Relaxed structures: Hf2ZrNi

In Hf2ZrNi, one Hf atom in 16 was replaced by Ti, Y or Ta. All runs used one cell of 32 atoms, in which the atoms and the lattice relaxed.

Hf2ZrNi (P4/mmm), relaxed in HISS:
{"group": "P4/mmm", "cell": {"a": 3.199, "c": 7.537}, "sites": [["Hf", "2g", 0, 0, 0.2907], ["Ni", "1d", 0.5, 0.5, 0.5], ["Zr", "1c", 0.5, 0.5, 0]]}

Ti substituting for Hf in Hf2ZrNi (P4/mmm), 1 in 16, relaxed in r2SCAN:
{"group": "I4mm", "cell": {"a": 8.997, "c": 14.946}, "sites": [["Hf", "2a", 0, 0, 0.3547], ["Hf", "2a", 0, 0, 0.6444], ["Hf", "2a", 0, 0, 0.8559], ["Hf", "4b", 0, 0.5, 0.1466], ["Hf", "4b", 0, 0.5, 0.3549], ["Hf", "8c", 0.2484, 0.2484, 0.1456], ["Hf", "8c", 0.25, 0.25, 0.8552], ["Ni", "8d", 0, 0.236, 0.247], ["Ni", "8d", 0, 0.2455, 0.7499], ["Ti", "2a", 0, 0, 0.1434], ["Zr", "8d", 0, 0.2493, 0.0017], ["Zr", "8d", 0, 0.2517, 0.5003]]}

Ti substituting for Hf in Hf2ZrNi (P4/mmm), 1 in 16, relaxed in PBEsol:
{"group": "I4mm", "cell": {"a": 8.914, "c": 14.769}, "sites": [["Hf", "2a", 0, 0, 0.3559], ["Hf", "2a", 0, 0, 0.6434], ["Hf", "2a", 0, 0, 0.8566], ["Hf", "4b", 0, 0.5, 0.1459], ["Hf", "4b", 0, 0.5, 0.3555], ["Hf", "8c", 0.2486, 0.2486, 0.1447], ["Hf", "8c", 0.25, 0.25, 0.3559], ["Ni", "8d", 0, 0.2375, 0.2471], ["Ni", "8d", 0, 0.2466, 0.7499], ["Ti", "2a", 0, 0, 0.1428], ["Zr", "8d", 0, 0.2486, 0.0017], ["Zr", "8d", 0, 0.2513, 0.5003]]}

Ti substituting for Hf in Hf2ZrNi (P4/mmm), 1 in 16, relaxed in HSE06:
{"group": "I4mm", "cell": {"a": 9.026, "c": 14.998}, "sites": [["Hf", "2a", 0, 0, 0.3544], ["Hf", "2a", 0, 0, 0.6448], ["Hf", "2a", 0, 0, 0.856], ["Hf", "4b", 0, 0.5, 0.1461], ["Hf", "4b", 0, 0.5, 0.3559], ["Hf", "8c", 0.248, 0.248, 0.1455], ["Hf", "8c", 0.2498, 0.2498, 0.3554], ["Ni", "8d", 0, 0.2301, 0.2461], ["Ni", "8d", 0, 0.2415, 0.75], ["Ti", "2a", 0, 0, 0.1436], ["Zr", "8d", 0, 0.2502, 0.0019], ["Zr", "8d", 0, 0.2528, 0.5003]]}

Ti substituting for Hf in Hf2ZrNi (P4/mmm), 1 in 16, relaxed in HISS:
{"group": "I4mm", "cell": {"a": 9.028, "c": 15.054}, "sites": [["Hf", "2a", 0, 0, 0.3536], ["Hf", "2a", 0, 0, 0.646], ["Hf", "2a", 0, 0, 0.8559], ["Hf", "4b", 0, 0.5, 0.1469], ["Hf", "4b", 0, 0.5, 0.3556], ["Hf", "8c", 0.2476, 0.2476, 0.1464], ["Hf", "8c", 0.2497, 0.2497, 0.3545], ["Ni", "8d", 0, 0.2262, 0.2458], ["Ni", "8d", 0, 0.2366, 0.75], ["Ti", "2a", 0, 0, 0.1436], ["Zr", "8d", 0, 0.2518, 0.0016], ["Zr", "8d", 0, 0.2544, 0.5006]]}

Y substituting for Hf in Hf2ZrNi (P4/mmm), 1 in 16, relaxed in r2SCAN:
{"group": "I4mm", "cell": {"a": 9.065, "c": 15.027}, "sites": [["Hf", "2a", 0, 0, 0.3574], ["Hf", "2a", 0, 0, 0.6453], ["Hf", "2a", 0, 0, 0.8536], ["Hf", "4b", 0, 0.5, 0.1431], ["Hf", "4b", 0, 0.5, 0.3561], ["Hf", "8c", 0.2464, 0.2464, 0.6449], ["Hf", "8c", 0.2481, 0.2481, 0.3538], ["Ni", "8d", 0, 0.2532, 0.7508], ["Ni", "8d", 0, 0.2689, 0.2527], ["Y", "2a", 0, 0, 0.1488], ["Zr", "8d", 0, 0.2477, 0.5002], ["Zr", "8d", 0, 0.2525, 0.9967]]}

Y substituting for Hf in Hf2ZrNi (P4/mmm), 1 in 16, relaxed in PBEsol:
{"group": "I4mm", "cell": {"a": 8.978, "c": 14.842}, "sites": [["Hf", "2a", 0, 0, 0.357], ["Hf", "2a", 0, 0, 0.645], ["Hf", "2a", 0, 0, 0.8549], ["Hf", "4b", 0, 0.5, 0.1423], ["Hf", "4b", 0, 0.5, 0.3568], ["Hf", "8c", 0.2471, 0.2471, 0.644], ["Hf", "8c", 0.2489, 0.2489, 0.3548], ["Ni", "8d", 0, 0.2527, 0.7505], ["Ni", "8d", 0, 0.2658, 0.2529], ["Y", "2a", 0, 0, 0.147], ["Zr", "8d", 0, 0.2484, 0.5], ["Zr", "8d", 0, 0.2523, 0.9972]]}

Y substituting for Hf in Hf2ZrNi (P4/mmm), 1 in 16, relaxed in HSE06:
{"group": "I4mm", "cell": {"a": 9.091, "c": 15.09}, "sites": [["Hf", "2a", 0, 0, 0.3597], ["Hf", "2a", 0, 0, 0.6443], ["Hf", "2a", 0, 0, 0.8535], ["Hf", "4b", 0, 0.5, 0.1433], ["Hf", "4b", 0, 0.5, 0.3559], ["Hf", "8c", 0.2461, 0.2461, 0.6445], ["Hf", "8c", 0.2477, 0.2477, 0.354], ["Ni", "8d", 0, 0.2542, 0.751], ["Ni", "8d", 0, 0.2715, 0.2519], ["Y", "2a", 0, 0, 0.1504], ["Zr", "8d", 0, 0.247, 0.5008], ["Zr", "8d", 0, 0.2524, 0.9962]]}

Y substituting for Hf in Hf2ZrNi (P4/mmm), 1 in 16, relaxed in HISS:
{"group": "I4mm", "cell": {"a": 9.074, "c": 15.268}, "sites": [["Hf", "2a", 0, 0, 0.3639], ["Hf", "2a", 0, 0, 0.6426], ["Hf", "2a", 0, 0, 0.8493], ["Hf", "4b", 0, 0.5, 0.1439], ["Hf", "4b", 0, 0.5, 0.3552], ["Hf", "8c", 0.2445, 0.2445, 0.6464], ["Hf", "8c", 0.2454, 0.2454, 0.3532], ["Ni", "8d", 0, 0.2549, 0.7514], ["Ni", "8d", 0, 0.2754, 0.2499], ["Y", "2a", 0, 0, 0.1587], ["Zr", "8d", 0, 0.247, 0.5019], ["Zr", "8d", 0, 0.2558, 0.9941]]}

Ta substituting for Hf in Hf2ZrNi (P4/mmm), 1 in 16, relaxed in r2SCAN (doubtful):
{"group": "I4mm", "cell": {"a": 8.988, "c": 15.005}, "sites": [["Hf", "2a", 0, 0, 0.3562], ["Hf", "2a", 0, 0, 0.6445], ["Hf", "2a", 0, 0, 0.8563], ["Hf", "4b", 0, 0.5, 0.1474], ["Hf", "4b", 0, 0.5, 0.3543], ["Hf", "8c", 0.2482, 0.2482, 0.1457], ["Hf", "8c", 0.25, 0.25, 0.8554], ["Ni", "8d", 0, 0.2338, 0.2467], ["Ni", "8d", 0, 0.2454, 0.75], ["Ta", "2a", 0, 0, 0.14], ["Zr", "8d", 0, 0.25, 0.0013], ["Zr", "8d", 0, 0.2519, 0.5008]]}

Ta substituting for Hf in Hf2ZrNi (P4/mmm), 1 in 16, relaxed in PBEsol:
{"group": "I4mm", "cell": {"a": 8.91, "c": 14.822}, "sites": [["Hf", "2a", 0, 0, 0.3574], ["Hf", "2a", 0, 0, 0.6433], ["Hf", "2a", 0, 0, 0.8569], ["Hf", "4b", 0, 0.5, 0.1466], ["Hf", "4b", 0, 0.5, 0.3549], ["Hf", "8c", 0.2485, 0.2485, 0.1449], ["Hf", "8c", 0.2499, 0.2499, 0.3562], ["Ni", "8d", 0, 0.2354, 0.2469], ["Ni", "8d", 0, 0.2458, 0.7501], ["Ta", "2a", 0, 0, 0.1394], ["Zr", "8d", 0, 0.2501, 0.0012], ["Zr", "8d", 0, 0.2514, 0.5008]]}

Ta substituting for Hf in Hf2ZrNi (P4/mmm), 1 in 16, relaxed in HSE06:
{"group": "I4mm", "cell": {"a": 9.011, "c": 15.065}, "sites": [["Hf", "2a", 0, 0, 0.3555], ["Hf", "2a", 0, 0, 0.6451], ["Hf", "2a", 0, 0, 0.8569], ["Hf", "4b", 0, 0.5, 0.1467], ["Hf", "4b", 0, 0.5, 0.3551], ["Hf", "8c", 0.2477, 0.2477, 0.1456], ["Hf", "8c", 0.2499, 0.2499, 0.3559], ["Ni", "8d", 0, 0.2307, 0.2462], ["Ni", "8d", 0, 0.2443, 0.7501], ["Ta", "2a", 0, 0, 0.1391], ["Zr", "8d", 0, 0.2505, 0.0013], ["Zr", "8d", 0, 0.2524, 0.5009]]}

Ta substituting for Hf in Hf2ZrNi (P4/mmm), 1 in 16, relaxed in HISS:
{"group": "I4mm", "cell": {"a": 9.02, "c": 15.133}, "sites": [["Hf", "2a", 0, 0, 0.3532], ["Hf", "2a", 0, 0, 0.6473], ["Hf", "2a", 0, 0, 0.857], ["Hf", "4b", 0, 0.5, 0.1476], ["Hf", "4b", 0, 0.5, 0.355], ["Hf", "8c", 0.2472, 0.2472, 0.1467], ["Hf", "8c", 0.2499, 0.2499, 0.8549], ["Ni", "8d", 0, 0.2248, 0.2459], ["Ni", "8d", 0, 0.2361, 0.7495], ["Ta", "2a", 0, 0, 0.1393], ["Zr", "8d", 0, 0.2515, 0.0018], ["Zr", "8d", 0, 0.2565, 0.5007]]}
